Ni2SnO4 (Fd-3m)

Ni2SnO4 was modelled from Ni2SiO4 (Fd-3m) by replacing Si by Sn.

Method
Structure relaxed by r2SCAN in the program VASP. Also run on that structure: the hybrid HSE06 (VASP). Relaxed separately: PBEsol (VASP).

Computing times, on virtual CPUs of a shared AMD EPYC server
Method | k-points | One run
r2SCAN (VASP) | 6×6×6 | not given
PBEsol (VASP) | 6×6×6 | not given
rSCAN (VASP) | 6×6×6 | not given
TM (VASP) | 6×6×6 | not given
r2SCAN0 (VASP) | 3×3×3 | not given
HSE06 (VASP) | 3×3×3 | not given
PBEsol+DMFT (w2dynamics) | 10×10×10 | 13 min on 8 CPUs
One run is the wall time to compute the 14-atom cell from scratch, at fixed geometry with those k-points, plus any analysis of its bands, orbitals and charges, which differs between methods. DMFT's k-points and times are for primitive cells, which can have fewer atoms, and one run covers its bands and all the iterations of its loop.

Bulk Ni2SnO4 was computed with parallel spins. At its relaxed geometry under PBEsol, one antiparallel start ends within 15 meV per magnetic atom, so the true order is left open.

Structure
The crystal is cubic (Fd-3m). Its primitive cell in fractional coordinates:
a, b, c = 6.034, 6.034, 6.034 Å; α, β, γ = 60°, 60°, 60°
O 0.866 0.866 0.866
O 0.384 0.384 0.384
O 0.848 0.384 0.384
O 0.402 0.866 0.866
O 0.866 0.866 0.402
O 0.384 0.384 0.848
O 0.384 0.848 0.384
O 0.866 0.402 0.866
Sn 0 0 0
Sn 0.25 0.25 0.25
Ni 0.625 0.625 0.625
Ni 0.125 0.625 0.625
Ni 0.625 0.625 0.125
Ni 0.625 0.125 0.625

Stability
At 0 K, PBEsol finds no imaginary vibration at the zone centre.

Properties
Band gap (eV): r2SCAN gives 0.67, HSE06 gives 2.09, PBEsol gives 0.00
Formation energy (eV/atom): r2SCAN gives −1.427, PBEsol gives −1.063
Spin moment per atom (μB): r2SCAN gives 0.57, HSE06 gives 0.57, PBEsol gives 0.57
Volume per atom (Å³): r2SCAN gives 11.10, PBEsol gives 10.96

In r2SCAN the valence edge is mainly O p and Ni d; the conduction edge is mainly O s, Sn s, O p and Ni s. r2SCAN0 typically makes a semiconductor's gap 0.7 eV too wide. The hybrid r2SCAN0 in the program VASP disagrees on the band gap, giving 3.28 eV. Dynamical mean-field theory (PBEsol+DMFT in w2dynamics; U = 8.9 eV and J = 0.93 eV on Ni d; a static U of 8 eV on O p) describes the paramagnet at 600 K. Such results depend on U and J, and a gap is typically 0.6 eV off. The paramagnet is an insulator, whose gap is set by a wide band with few states. It has a gap of about 2.3 eV and unscreened d moments of up to 1.9 μB.